Relaxed structures: Ba2SrTaO6

Films of Ba2SrTaO6 with (010) faces were cut to different thicknesses. Each has the bulk's composition, and bare surfaces. Indices refer to the conventional cell of the ordered crystal (C2/m). The in-plane lattice was held at the bulk's, and all atoms relaxed.

Ba2SrTaO6 (C2/m), relaxed in PBEsol:
{"group": "C2/m", "cell": {"a": 10.445, "b": 6.034, "c": 6.164, "beta": 124.45}, "sites": [["Ba", "4i", 0.2456, 0, 0.7339], ["O", "4i", 0.2208, 0.5, 0.8096], ["O", "8j", 0.0518, 0.2691, 0.3312], ["Sr", "2a", 0, 0, 0], ["Ta", "2d", 0, 0.5, 0.5]]}

The (010) surface of Ba2SrTaO6 (C2/m), 6.0 Å film, relaxed in r2SCAN:
20
Lattice="8.672 0.026 0 -0.1658 6.2045 0 0 0 18.8029" pbc="T T F"
O 8.472 1.576 7.011
O 0.035 4.655 7.011
Sr 4.253 3.115 7.577
Ba 1.878 0.077 8.103
O 1.915 2.86 8.139
Ta -0.083 3.102 8.081
O 6.591 3.37 8.139
Ba 6.629 6.153 8.103
O 4.479 1.329 9.059
O 4.027 4.901 9.059
O 8.446 1.812 9.744
O 0.06 4.418 9.744
Ta 4.336 0.013 10.722
O 2.338 0.255 10.664
Ba 2.375 3.038 10.7
Ba 6.131 3.192 10.7
O 6.168 5.976 10.664
Sr 0 0 11.226
O 4.454 1.566 11.792
O 4.053 4.665 11.792

The (010) surface of Ba2SrTaO6 (C2/m), 6.0 Å film, relaxed in PBEsol:
20
Lattice="8.6171 0 0 -0.1832 6.1613 0 0 0 18.8029" pbc="T T F"
O 8.393 1.528 7.034
O 0.041 4.633 7.034
Sr 4.217 3.081 7.585
Ba 1.86 0.077 8.118
Ta -0.092 3.081 8.106
Ba 6.574 6.085 8.118
O 1.9 2.791 8.157
O 6.534 3.37 8.157
O 4.488 1.307 9.042
O 3.946 4.854 9.042
O 8.346 1.773 9.761
O 0.088 4.388 9.761
O 2.317 0.289 10.646
O 6.117 5.872 10.646
Ta 4.309 0 10.697
Ba 2.357 3.004 10.685
Ba 6.077 3.157 10.685
Sr 0 0 11.218
O 4.441 1.553 11.769
O 3.993 4.609 11.769

The (010) surface of Ba2SrTaO6 (C2/m), 9.1 Å film, relaxed in r2SCAN:
30
Lattice="8.672 0.026 0 -0.1658 6.2045 0 0 0 21.8198" pbc="T T F"
O 8.326 1.567 6.717
O 0.18 4.663 6.717
Ta -0.083 3.102 7.755
O 1.886 2.711 7.97
Sr 4.253 3.115 7.983
O 6.621 3.52 7.97
Ba 1.893 0.074 8.06
Ba 6.614 6.157 8.06
O 8.367 1.767 9.33
O 0.14 4.463 9.33
O 4.683 1.364 9.459
O 3.823 4.867 9.459
Sr 0 0 10.91
Ta 4.336 0.013 10.91
O 2.394 0.476 10.91
Ba 6.537 3.068 10.91
Ba 1.969 3.163 10.91
O 6.113 5.754 10.91
O 4.683 1.364 12.361
O 3.823 4.867 12.361
O 8.367 1.767 12.49
O 0.14 4.463 12.49
Ba 1.893 0.074 13.759
O 1.886 2.711 13.85
Sr 4.253 3.115 13.836
O 6.621 3.52 13.85
Ba 6.614 6.157 13.759
Ta -0.083 3.102 14.065
O 8.326 1.567 15.102
O 0.18 4.663 15.102

The (010) surface of Ba2SrTaO6 (C2/m), 9.1 Å film, relaxed in PBEsol:
30
Lattice="8.6171 0 0 -0.1832 6.1613 0 0 0 21.8198" pbc="T T F"
O 8.222 1.53 6.731
O 0.212 4.631 6.731
Ta -0.092 3.081 7.772
O 1.865 2.653 8.007
Sr 4.217 3.081 8.018
O 6.569 3.508 8.007
Ba 1.875 0.058 8.095
Ba 6.558 6.103 8.095
O 8.286 1.722 9.348
O 0.148 4.44 9.348
O 4.694 1.339 9.462
O 3.74 4.823 9.462
Sr 0 0 10.91
Ta 4.309 0 10.91
O 2.375 0.507 10.91
Ba 6.511 3.017 10.91
Ba 1.923 3.144 10.91
O 6.058 5.655 10.91
O 4.694 1.339 12.358
O 3.74 4.823 12.358
O 8.286 1.722 12.472
O 0.148 4.44 12.472
Ba 1.875 0.058 13.725
Ba 6.558 6.103 13.725
O 1.865 2.653 13.813
Sr 4.217 3.081 13.802
O 6.569 3.508 13.813
Ta -0.092 3.081 14.048
O 8.222 1.53 15.089
O 0.212 4.631 15.089

The (010) surface of Ba2SrTaO6 (C2/m), 12.1 Å film, relaxed in r2SCAN:
40
Lattice="8.672 0.026 0 -0.1658 6.2045 0 0 0 24.8367" pbc="T T F"
O 8.39 1.582 6.777
O 0.116 4.648 6.777
Ta -0.083 3.102 7.838
Sr 4.253 3.115 7.79
Ba 1.856 0.087 8.089
O 1.886 2.776 8.057
O 6.62 3.454 8.057
Ba 6.651 6.144 8.089
O 4.67 1.333 9.22
O 3.837 4.897 9.22
O 8.406 1.759 9.446
O 0.1 4.472 9.446
Ta 4.336 0.013 10.741
O 2.391 0.493 10.735
O 6.115 5.738 10.735
Ba 6.51 3.065 10.818
Ba 1.996 3.165 10.818
Sr 0 0 11.151
O 4.718 1.401 12.066
O 3.788 4.83 12.066
O 8.207 1.74 12.771
O 0.299 4.49 12.771
Sr 4.253 3.115 13.686
Ba 6.415 0.076 14.018
Ba 2.092 6.155 14.018
O 1.862 2.623 14.102
Ta -0.083 3.102 14.096
O 6.645 3.608 14.102
O 4.519 1.383 15.391
O 3.987 4.848 15.391
O 8.255 1.808 15.616
O 0.251 4.422 15.616
Ba 2.398 3.029 16.748
Ba 6.109 3.202 16.748
O 2.367 0.339 16.779
O 6.139 5.892 16.779
Sr 0 0 17.047
Ta 4.336 0.013 16.999
O 4.535 1.559 18.059
O 3.971 4.671 18.059

The (010) surface of Ba2SrTaO6 (C2/m), 12.1 Å film, relaxed in PBEsol:
40
Lattice="8.6171 0 0 -0.1832 6.1613 0 0 0 24.8367" pbc="T T F"
O 8.297 1.54 6.809
O 0.137 4.621 6.809
Sr 4.217 3.081 7.834
Ta -0.092 3.081 7.87
Ba 1.828 0.082 8.136
O 1.867 2.725 8.109
O 6.567 3.437 8.109
Ba 6.606 6.079 8.136
O 4.68 1.311 9.238
O 3.753 4.85 9.238
O 8.334 1.705 9.479
O 0.1 4.456 9.479
Ta 4.309 0 10.746
O 2.374 0.526 10.746
O 6.06 5.636 10.746
Ba 6.48 3.008 10.822
Ba 1.954 3.153 10.822
Sr 0 0 11.178
O 4.734 1.372 12.078
O 3.7 4.79 12.078
O 8.1 1.709 12.759
O 0.334 4.452 12.759
Sr 4.217 3.081 13.659
Ba 6.354 0.073 14.015
Ba 2.08 6.089 14.015
O 1.843 2.555 14.091
Ta -0.092 3.081 14.09
O 6.591 3.606 14.091
O 4.5 1.376 15.357
O 3.934 4.786 15.357
O 8.154 1.77 15.599
O 0.28 4.392 15.599
O 2.35 0.356 16.728
Ba 2.389 2.998 16.701
Ba 6.045 3.163 16.701
O 6.084 5.805 16.728
Sr 0 0 17.002
Ta 4.309 0 16.967
O 4.537 1.54 18.028
O 3.897 4.621 18.028
